Relaxed structures: Mg2Si

In Mg2Si, every Si atom was replaced by Ga or Ge. Each began in the structure of Mg2Si, and the atoms and the lattice relaxed within its symmetry.

Mg2Si (P4/nmm), relaxed in vdW-DF3-opt2 (Quantum ESPRESSO):
{"group": "P4/nmm", "origin": 2, "cell": {"a": 4.159, "c": 6.912}, "sites": [["Mg", "2a", 0.25, 0.75, 0], ["Mg", "2c", 0.25, 0.25, 0.6421], ["Si", "2c", 0.25, 0.25, 0.2554]]}

Mg2Ga (P4/nmm), unstable to distortion according to a learned potential, relaxed in PBEsol (our DFT code):
{"group": "P4/nmm", "origin": 2, "cell": {"a": 4.092, "c": 7.334}, "sites": [["Ga", "2c", 0.25, 0.25, 0.265], ["Mg", "2a", 0.25, 0.75, 0], ["Mg", "2c", 0.25, 0.25, 0.6388]]}

Mg2Ga (P4/nmm), unstable to distortion according to a learned potential, relaxed in vdW-DF3-opt2 (Quantum ESPRESSO):
{"group": "P4/nmm", "origin": 2, "cell": {"a": 4.11, "c": 7.329}, "sites": [["Ga", "2c", 0.25, 0.25, 0.2652], ["Mg", "2a", 0.25, 0.75, 0], ["Mg", "2c", 0.25, 0.25, 0.6392]]}

Mg2Ga (P4/nmm), unstable to distortion according to a learned potential, relaxed in LAK (VASP):
{"group": "P4/nmm", "origin": 2, "cell": {"a": 4.131, "c": 7.316}, "sites": [["Ga", "2c", 0.25, 0.25, 0.2689], ["Mg", "2a", 0.25, 0.75, 0], ["Mg", "2c", 0.25, 0.25, 0.6462]]}

Mg2Ge (P4/nmm), relaxed in vdW-DF3-opt2 (Quantum ESPRESSO):
{"group": "P4/nmm", "origin": 2, "cell": {"a": 4.193, "c": 6.95}, "sites": [["Ge", "2c", 0.25, 0.25, 0.2567], ["Mg", "2a", 0.25, 0.75, 0], ["Mg", "2c", 0.25, 0.25, 0.6425]]}

Mg2Ga (P4/nmm), held on the lattice of Mg2Si, relaxed in r2SCAN (our DFT code):
{"group": "P4/nmm", "origin": 2, "cell": {"a": 4.165, "c": 6.887}, "sites": [["Ga", "2c", 0.25, 0.25, 0.2659], ["Mg", "2a", 0.25, 0.75, 0], ["Mg", "2c", 0.25, 0.25, 0.6496]]}

Mg2Ga (P4/nmm), held on the lattice of Mg2Si, relaxed in PBEsol (our DFT code):
{"group": "P4/nmm", "origin": 2, "cell": {"a": 4.14, "c": 6.908}, "sites": [["Ga", "2c", 0.25, 0.25, 0.2663], ["Mg", "2a", 0.25, 0.75, 0], ["Mg", "2c", 0.25, 0.25, 0.6484]]}

Mg2Ga (P4/nmm), held on the lattice of Mg2Si, relaxed in vdW-DF3-opt2 (Quantum ESPRESSO):
{"group": "P4/nmm", "origin": 2, "cell": {"a": 4.159, "c": 6.912}, "sites": [["Ga", "2c", 0.25, 0.25, 0.266], ["Mg", "2a", 0.25, 0.75, 0], ["Mg", "2c", 0.25, 0.25, 0.6481]]}

Mg2Ga (P4/nmm), held on the lattice of Mg2Si, relaxed in LAK (VASP):
{"group": "P4/nmm", "origin": 2, "cell": {"a": 4.145, "c": 6.843}, "sites": [["Ga", "2c", 0.25, 0.25, 0.2701], ["Mg", "2a", 0.25, 0.75, 0], ["Mg", "2c", 0.25, 0.25, 0.6564]]}
